Relaxed structures: Zn4SSe2Te

Biaxial strain was applied to Zn4SSe2Te in the (0001) plane. Positive strain is tensile. Indices refer to the conventional cell of the ordered crystal (P3m1). The atoms and the rest of the lattice relaxed, so that the only stress is the imposed one.

Zn4SSe2Te (P3m1), relaxed in PBEsol+D3(BJ) (GPAW):
{"group": "P3m1", "cell": {"a": 3.958, "c": 13.029}, "sites": [["S", "1b", "1/3", "2/3", 0.8031], ["Se", "1b", "1/3", "2/3", 0.3205], ["Se", "1c", "2/3", "1/3", 0.5676], ["Te", "1c", "2/3", "1/3", 0.061], ["Zn", "1b", "1/3", "2/3", 0.5062], ["Zn", "1b", "1/3", "2/3", 0.9787], ["Zn", "1c", "2/3", "1/3", 0.2591], ["Zn", "1c", "2/3", "1/3", 0.7539]]}

Zn4SSe2Te (P3m1), +0.8% biaxial strain in the (0001) plane, relaxed in r2SCAN (VASP):
{"group": "P3m1", "cell": {"a": 4.064, "c": 13.194}, "sites": [["S", "1b", "1/3", "2/3", 0.8033], ["Se", "1b", "1/3", "2/3", 0.3202], ["Se", "1c", "2/3", "1/3", 0.5667], ["Te", "1c", "2/3", "1/3", 0.0599], ["Zn", "1b", "1/3", "2/3", 0.5067], ["Zn", "1b", "1/3", "2/3", 0.9798], ["Zn", "1c", "2/3", "1/3", 0.26], ["Zn", "1c", "2/3", "1/3", 0.7533]]}

Zn4SSe2Te (P3m1), +0.8% biaxial strain in the (0001) plane, relaxed in PBE (Quantum ESPRESSO):
{"group": "P3m1", "cell": {"a": 4.111, "c": 13.328}, "sites": [["S", "1b", "1/3", "2/3", 0.8033], ["Se", "1b", "1/3", "2/3", 0.32], ["Se", "1c", "2/3", "1/3", 0.5668], ["Te", "1c", "2/3", "1/3", 0.0597], ["Zn", "1b", "1/3", "2/3", 0.5068], ["Zn", "1b", "1/3", "2/3", 0.9797], ["Zn", "1c", "2/3", "1/3", 0.26], ["Zn", "1c", "2/3", "1/3", 0.7537]]}

Zn4SSe2Te (P3m1), +0.8% biaxial strain in the (0001) plane, relaxed in PBEsol+D3(BJ) (GPAW):
{"group": "P3m1", "cell": {"a": 3.99, "c": 12.964}, "sites": [["S", "1b", "1/3", "2/3", 0.8025], ["Se", "1b", "1/3", "2/3", 0.3199], ["Se", "1c", "2/3", "1/3", 0.5669], ["Te", "1c", "2/3", "1/3", 0.0603], ["Zn", "1b", "1/3", "2/3", 0.5068], ["Zn", "1b", "1/3", "2/3", 0.9793], ["Zn", "1c", "2/3", "1/3", 0.2598], ["Zn", "1c", "2/3", "1/3", 0.7544]]}

Zn4SSe2Te (P3m1), +1.6% biaxial strain in the (0001) plane, relaxed in r2SCAN (VASP):
{"group": "P3m1", "cell": {"a": 4.097, "c": 13.138}, "sites": [["S", "1b", "1/3", "2/3", 0.8029], ["Se", "1b", "1/3", "2/3", 0.3198], ["Se", "1c", "2/3", "1/3", 0.5662], ["Te", "1c", "2/3", "1/3", 0.0593], ["Zn", "1b", "1/3", "2/3", 0.5072], ["Zn", "1b", "1/3", "2/3", 0.9803], ["Zn", "1c", "2/3", "1/3", 0.2605], ["Zn", "1c", "2/3", "1/3", 0.7537]]}

Zn4SSe2Te (P3m1), +1.6% biaxial strain in the (0001) plane, relaxed in PBE (Quantum ESPRESSO):
{"group": "P3m1", "cell": {"a": 4.144, "c": 13.27}, "sites": [["S", "1b", "1/3", "2/3", 0.803], ["Se", "1b", "1/3", "2/3", 0.3196], ["Se", "1c", "2/3", "1/3", 0.5663], ["Te", "1c", "2/3", "1/3", 0.0591], ["Zn", "1b", "1/3", "2/3", 0.5072], ["Zn", "1b", "1/3", "2/3", 0.9803], ["Zn", "1c", "2/3", "1/3", 0.2605], ["Zn", "1c", "2/3", "1/3", 0.754]]}

Zn4SSe2Te (P3m1), +1.6% biaxial strain in the (0001) plane, relaxed in PBEsol+D3(BJ) (GPAW):
{"group": "P3m1", "cell": {"a": 4.021, "c": 12.899}, "sites": [["S", "1b", "1/3", "2/3", 0.802], ["Se", "1b", "1/3", "2/3", 0.3194], ["Se", "1c", "2/3", "1/3", 0.5663], ["Te", "1c", "2/3", "1/3", 0.0596], ["Zn", "1b", "1/3", "2/3", 0.5074], ["Zn", "1b", "1/3", "2/3", 0.98], ["Zn", "1c", "2/3", "1/3", 0.2604], ["Zn", "1c", "2/3", "1/3", 0.7548]]}

Zn4SSe2Te (P3m1), +2.4% biaxial strain in the (0001) plane, relaxed in r2SCAN (VASP):
{"group": "P3m1", "cell": {"a": 4.129, "c": 13.08}, "sites": [["S", "1b", "1/3", "2/3", 0.8026], ["Se", "1b", "1/3", "2/3", 0.3193], ["Se", "1c", "2/3", "1/3", 0.5657], ["Te", "1c", "2/3", "1/3", 0.0588], ["Zn", "1b", "1/3", "2/3", 0.5077], ["Zn", "1b", "1/3", "2/3", 0.9809], ["Zn", "1c", "2/3", "1/3", 0.2611], ["Zn", "1c", "2/3", "1/3", 0.754]]}

Zn4SSe2Te (P3m1), +2.4% biaxial strain in the (0001) plane, relaxed in PBE (Quantum ESPRESSO):
{"group": "P3m1", "cell": {"a": 4.177, "c": 13.214}, "sites": [["S", "1b", "1/3", "2/3", 0.8027], ["Se", "1b", "1/3", "2/3", 0.3192], ["Se", "1c", "2/3", "1/3", 0.5658], ["Te", "1c", "2/3", "1/3", 0.0586], ["Zn", "1b", "1/3", "2/3", 0.5077], ["Zn", "1b", "1/3", "2/3", 0.9809], ["Zn", "1c", "2/3", "1/3", 0.2609], ["Zn", "1c", "2/3", "1/3", 0.7542]]}

Zn4SSe2Te (P3m1), +2.4% biaxial strain in the (0001) plane, relaxed in PBEsol+D3(BJ) (GPAW):
{"group": "P3m1", "cell": {"a": 4.053, "c": 12.835}, "sites": [["S", "1b", "1/3", "2/3", 0.8015], ["Se", "1b", "1/3", "2/3", 0.3188], ["Se", "1c", "2/3", "1/3", 0.5657], ["Te", "1c", "2/3", "1/3", 0.059], ["Zn", "1b", "1/3", "2/3", 0.508], ["Zn", "1b", "1/3", "2/3", 0.9806], ["Zn", "1c", "2/3", "1/3", 0.2611], ["Zn", "1c", "2/3", "1/3", 0.7553]]}

Zn4SSe2Te (P3m1), +2.4% biaxial strain in the (0001) plane, other dimensions held, relaxed in r2SCAN (VASP):
{"group": "P3m1", "cell": {"a": 4.129, "c": 13.25}, "sites": [["S", "1b", "1/3", "2/3", 0.8032], ["Se", "1b", "1/3", "2/3", 0.3199], ["Se", "1c", "2/3", "1/3", 0.5664], ["Te", "1c", "2/3", "1/3", 0.0589], ["Zn", "1b", "1/3", "2/3", 0.5073], ["Zn", "1b", "1/3", "2/3", 0.9803], ["Zn", "1c", "2/3", "1/3", 0.2603], ["Zn", "1c", "2/3", "1/3", 0.7536]]}

Zn4SSe2Te (P3m1), +2.4% biaxial strain in the (0001) plane, other dimensions held, relaxed in PBE (Quantum ESPRESSO):
{"group": "P3m1", "cell": {"a": 4.177, "c": 13.381}, "sites": [["S", "1b", "1/3", "2/3", 0.8035], ["Se", "1b", "1/3", "2/3", 0.3197], ["Se", "1c", "2/3", "1/3", 0.5664], ["Te", "1c", "2/3", "1/3", 0.0589], ["Zn", "1b", "1/3", "2/3", 0.5071], ["Zn", "1b", "1/3", "2/3", 0.9805], ["Zn", "1c", "2/3", "1/3", 0.2602], ["Zn", "1c", "2/3", "1/3", 0.7537]]}

Zn4SSe2Te (P3m1), +2.4% biaxial strain in the (0001) plane, other dimensions held, relaxed in PBEsol+D3(BJ) (GPAW):
{"group": "P3m1", "cell": {"a": 4.053, "c": 13.028}, "sites": [["S", "1b", "1/3", "2/3", 0.8027], ["Se", "1b", "1/3", "2/3", 0.3194], ["Se", "1c", "2/3", "1/3", 0.5664], ["Te", "1c", "2/3", "1/3", 0.0595], ["Zn", "1b", "1/3", "2/3", 0.5071], ["Zn", "1b", "1/3", "2/3", 0.9803], ["Zn", "1c", "2/3", "1/3", 0.2601], ["Zn", "1c", "2/3", "1/3", 0.7545]]}
